Relaxed structures: Fe5Pt2PdNi2

Films of Fe5Pt2PdNi2 with (110) faces were cut to different thicknesses. Each has the bulk's composition, and bare surfaces. Indices refer to the conventional cell of the ordered crystal (Pmmm). The in-plane lattice was held at the bulk's, and all atoms relaxed.

The (110) surface of Fe5Pt2PdNi2 (Pmmm), 4.3 Å film, spin-polarized, relaxed in PBEsol:
20
Lattice="13.0488 0 0 0 4.4779 0 0 0 15.1255" pbc="T T F"
Pt 3.797 0.746 6.448
Pd 6.524 0.74 6.413
Pt 9.252 0.746 6.448
Ni 1.224 0.693 6.575
Ni 11.825 0.693 6.575
Fe 0 2.93 6.642
Fe 2.472 2.941 6.614
Fe 10.577 2.941 6.614
Fe 5.153 2.955 6.624
Fe 7.896 2.955 6.624
Fe 0 1.412 8.484
Fe 2.472 1.401 8.511
Fe 5.153 1.387 8.501
Fe 7.896 1.387 8.501
Fe 10.577 1.401 8.511
Ni 1.224 3.649 8.55
Ni 11.825 3.649 8.55
Pt 3.797 3.596 8.678
Pd 6.524 3.602 8.713
Pt 9.252 3.596 8.678

The (110) surface of Fe5Pt2PdNi2 (Pmmm), 6.4 Å film, spin-polarized, relaxed in PBEsol:
30
Lattice="13.0488 0 0 0 4.4779 0 0 0 17.2511" pbc="T T F"
Pd 6.524 0.762 6.44
Pt 3.794 0.753 6.482
Pt 9.254 0.753 6.482
Fe 5.132 2.947 6.507
Fe 7.917 2.947 6.507
Ni 1.222 0.677 6.642
Ni 11.827 0.677 6.642
Fe 2.445 2.929 6.568
Fe 10.604 2.929 6.568
Fe 0 2.907 6.663
Fe 0 1.402 8.626
Fe 2.457 1.402 8.626
Fe 5.174 1.402 8.626
Fe 7.875 1.402 8.626
Fe 10.592 1.402 8.626
Ni 1.228 3.641 8.626
Pt 3.813 3.641 8.626
Pd 6.524 3.641 8.626
Pt 9.236 3.641 8.626
Ni 11.821 3.641 8.626
Ni 1.222 2.127 10.61
Ni 11.827 2.127 10.61
Fe 0 4.375 10.588
Fe 5.132 4.335 10.744
Fe 7.917 4.335 10.744
Fe 2.445 4.353 10.683
Fe 10.604 4.353 10.683
Pd 6.524 2.042 10.811
Pt 3.794 2.051 10.769
Pt 9.254 2.051 10.769

The (110) surface of Fe5Pt2PdNi2 (Pmmm), 8.5 Å film, spin-polarized, relaxed in PBEsol:
40
Lattice="13.0488 0 0 0 4.4779 0 0 0 19.3766" pbc="T T F"
Pd 6.524 0.783 6.411
Pt 3.786 0.765 6.475
Pt 9.263 0.765 6.475
Fe 5.113 2.97 6.459
Fe 7.936 2.97 6.459
Fe 2.434 2.944 6.564
Fe 10.615 2.944 6.564
Ni 1.216 0.675 6.684
Ni 11.833 0.675 6.684
Fe 0 2.906 6.698
Fe 2.456 1.365 8.646
Fe 5.176 1.363 8.6
Fe 7.873 1.363 8.6
Fe 10.593 1.365 8.646
Pt 3.819 3.616 8.604
Pd 6.524 3.604 8.567
Pt 9.23 3.616 8.604
Fe 0 1.354 8.686
Ni 1.228 3.597 8.667
Ni 11.821 3.597 8.667
Ni 1.228 2.147 10.71
Ni 11.821 2.147 10.71
Fe 0 4.39 10.69
Fe 2.456 4.379 10.731
Fe 10.593 4.379 10.731
Pt 3.819 2.128 10.773
Pd 6.524 2.14 10.81
Pt 9.23 2.128 10.773
Fe 5.176 4.381 10.777
Fe 7.873 4.381 10.777
Ni 1.216 0.591 12.693
Ni 11.833 0.591 12.693
Fe 0 2.838 12.679
Fe 2.434 2.8 12.812
Fe 10.615 2.8 12.812
Pt 3.786 0.501 12.902
Pt 9.263 0.501 12.902
Fe 5.113 2.774 12.917
Fe 7.936 2.774 12.917
Pd 6.524 0.483 12.965
